NbW2Mo2 (Cm)

The starting structure is that of W (Im-3m), with 2/5 of the W replaced by Mo and 1/5 of the W replaced by Nb in one ordered arrangement.

How was it computed?
The geometry is from PBE (Quantum ESPRESSO, 50 Ry cutoff) under symmetry constraints. Values from the machine-learned potential SevenNet-l3i5 follow a separate relaxation.

Computing times, on virtual CPUs of a shared server
Method | k-points | One run
PBE (Quantum ESPRESSO) | 9×9×13 | 4.3 min on 8 CPUs
r2SCAN (VASP) | 9×9×13 | not given
SevenNet-l3i5 | n/a | under 1 s on 1 CPU
One run is the wall time to compute the 5-atom cell from scratch, at fixed geometry with those k-points, plus any analysis of its bands, orbitals and charges, which differs between methods.

The density of states is a broadened average over interpolated bands, and can be 20% or more from the value at the Fermi level itself.

Where are the atoms?
The crystal is monoclinic, Cm (No. 8), with a = 13.156 Å, b = 4.518 Å, c = 2.767 Å, β = 98.0°. Its sites are Nb 2a (0.8002, 0, 0.206); Mo 2a (0.4015, 0, 0.600), 2a (0.5992, 0, 0.402); W 2a (0.0010, 0, 0.997), 2a (0.1981, 0, 0.795).

What does the calculation predict?
Property | PBE | SevenNet-l3i5
Formation energy (eV/atom) | −0.057 | −0.088
Volume per atom (Å³) | 16.28 | 16.41
Bulk modulus (GPa) | n/a | 259
Density of states at E_F (states/eV per atom) | 0.47 | n/a

It has no band gap in PBE, and the states at the Fermi level are mainly Mo d and W d.

What is known of its stability?
At 0 K, SevenNet-l3i5 finds no imaginary vibration in a supercell of 80 atoms.